Computed properties of TiTa2W8 (C2/m)

The starting structure is a calculated one from the Alexandria database (agm006026384).

How was it computed?
The geometry is from r2SCAN (500 eV cutoff) under symmetry constraints. Values from the hybrid HSE06 and PBEsol follow a separate relaxation.

Computing times, on virtual CPUs of a shared AMD EPYC server
Method | k-points | One run
r2SCAN | 10×5×10 | 2.1 min on 2 CPUs
PBEsol | 10×5×10 | 2.2 min on 1 CPU
r2SCAN+SOC | 10×5×10 | 1.7 min on 6 CPUs
HSE06 | 10×5×10 | 89 s on 16 CPUs
HISS | 10×5×10 | 1.7 min on 16 CPUs
One run is the wall time to compute the 11-atom cell from scratch, at fixed geometry with those k-points, plus any analysis of its bands, orbitals and charges, which differs between methods.

HSE06 tends to make a metal's bands too wide and its moments too large, so a GGA is often nearer to measurement. The density of states is a broadened average over interpolated bands, and can be 20% or more from the value at the Fermi level itself.

Where are the atoms?
The crystal is monoclinic (C2/m). Its primitive cell in extended XYZ format, in Å:
11
Lattice="0 3.1748 0 -1.9108 0 6.8947 8.135 -1.5874 -0.003" pbc="T T T"
Ti 0 0 0
Ta 3.754 0 2.47
Ta 2.47 1.587 4.421
W 0.586 0 3.106
W 5.638 1.587 3.786
W 1.178 0 6.292
W 5.047 1.587 0.6
W 4.364 0 5.648
W 1.861 1.587 1.243
W 6.861 0 1.901
W -0.637 1.587 4.991

What is known of its stability?
At 0 K, PBEsol finds no imaginary vibration at the zone centre.

What does the calculation predict?
Property | Method and value
Formation energy (eV/atom) | r2SCAN gives −0.073, HSE06 gives −0.062, PBEsol gives −0.083
Volume per atom (Å³) | r2SCAN gives 16.19, HSE06 gives 16.11, PBEsol gives 15.92
Bulk modulus (GPa) | r2SCAN gives 273, PBEsol gives 278
Density of states within 0.4 eV of E_F (states/eV per atom) | r2SCAN gives 0.53, HSE06 gives 0.45, PBEsol gives 0.53
Shear modulus (GPa) | r2SCAN gives 107, PBEsol gives 113
Debye temperature from elasticity (K) | r2SCAN gives 326, PBEsol gives 334

It has no band gap in r2SCAN. It has none in HSE06 or HISS either.